Relaxed structures: Sc3Ir2Ga4

The outermost plane of Ga on both faces of a (001) film of Sc3Ir2Ga4 was replaced by Al, Zn or Pb. The film has 18 atoms in its cell. They relaxed, at the in-plane lattice that an earlier step gave it.

A (001) film of Sc3Ir2Ga4, about 14 Å thick (on the ordered crystal's own axes), relaxed in PBEsol:
18
Lattice="4.389 0 0 -2.1945 4.908 0 0 0 25.6345" pbc="T T F"
Ga 0 2.912 6.642
Sc 2.194 0.883 6.854
Ir 2.194 3.927 7.305
Ga 0 0.89 8.914
Ga 2.194 2.298 9.332
Sc 0 4.134 9.499
Ir 2.194 3.957 11.238
Sc 0 1.845 11.53
Ga 0 4.651 12.338
Ga 2.194 2.263 13.297
Sc 0 0.161 14.104
Ir 0 2.957 14.397
Sc 2.194 2.779 16.136
Ga 0 4.615 16.302
Ga 0 1.116 16.72
Ir 0 2.987 18.33
Sc 2.194 1.122 18.78
Ga 2.194 4.001 18.992

A (001) film of Sc3Ir2Ga4, about 14 Å thick (on the ordered crystal's own axes), with Al for the outermost Ga, relaxed in PBEsol:
18
Lattice="4.389 0 0 -2.1945 4.908 0 0 0 25.351" pbc="T T F"
Al 0 2.917 6.512
Sc 2.194 0.869 6.692
Ir 2.194 3.937 7.111
Ga 0 0.894 8.751
Ga 2.194 2.325 9.153
Sc 0 4.154 9.377
Ir 2.194 3.956 11.09
Sc 0 1.834 11.374
Ga 0 4.645 12.21
Ga 2.194 2.269 13.141
Sc 0 0.172 13.977
Ir 0 2.958 14.261
Sc 2.194 2.76 15.974
Ga 0 4.589 16.198
Ga 0 1.112 16.6
Ir 0 2.977 18.24
Sc 2.194 1.136 18.659
Al 2.194 3.997 18.839

A (001) film of Sc3Ir2Ga4, about 14 Å thick (on the ordered crystal's own axes), with Zn for the outermost Ga, relaxed in PBEsol:
18
Lattice="4.389 0 0 -2.1945 4.908 0 0 0 25.351" pbc="T T F"
Zn 0 2.799 6.633
Sc 2.194 0.779 6.735
Ir 2.194 3.913 7.284
Ga 0 0.886 8.848
Ga 2.194 2.222 9.257
Sc 0 4.064 9.321
Ir 2.194 3.953 11.097
Sc 0 1.873 11.434
Ga 0 4.671 12.166
Ga 2.194 2.243 13.185
Sc 0 0.133 13.917
Ir 0 2.961 14.254
Sc 2.194 2.85 16.03
Ga 0 4.691 16.094
Ga 0 1.12 16.503
Ir 0 3.001 18.067
Sc 2.194 1.227 18.616
Zn 2.194 4.115 18.718

A (001) film of Sc3Ir2Ga4, about 14 Å thick (on the ordered crystal's own axes), with Pb for the outermost Ga, relaxed in PBEsol:
18
Lattice="4.389 0 0 -2.1945 4.908 0 0 0 25.351" pbc="T T F"
Pb 0 2.686 6.135
Sc 2.194 0.769 6.762
Ir 2.194 3.99 7.188
Ga 0 0.859 8.901
Ga 2.194 2.276 9.188
Sc 0 4.077 9.319
Ir 2.194 3.976 11.076
Sc 0 1.905 11.457
Ga 0 4.68 12.166
Ga 2.194 2.233 13.185
Sc 0 0.1 13.894
Ir 0 2.937 14.275
Sc 2.194 2.837 16.032
Ga 0 4.638 16.163
Ga 0 1.147 16.45
Ir 0 2.924 18.163
Sc 2.194 1.237 18.589
Pb 2.194 4.228 19.216
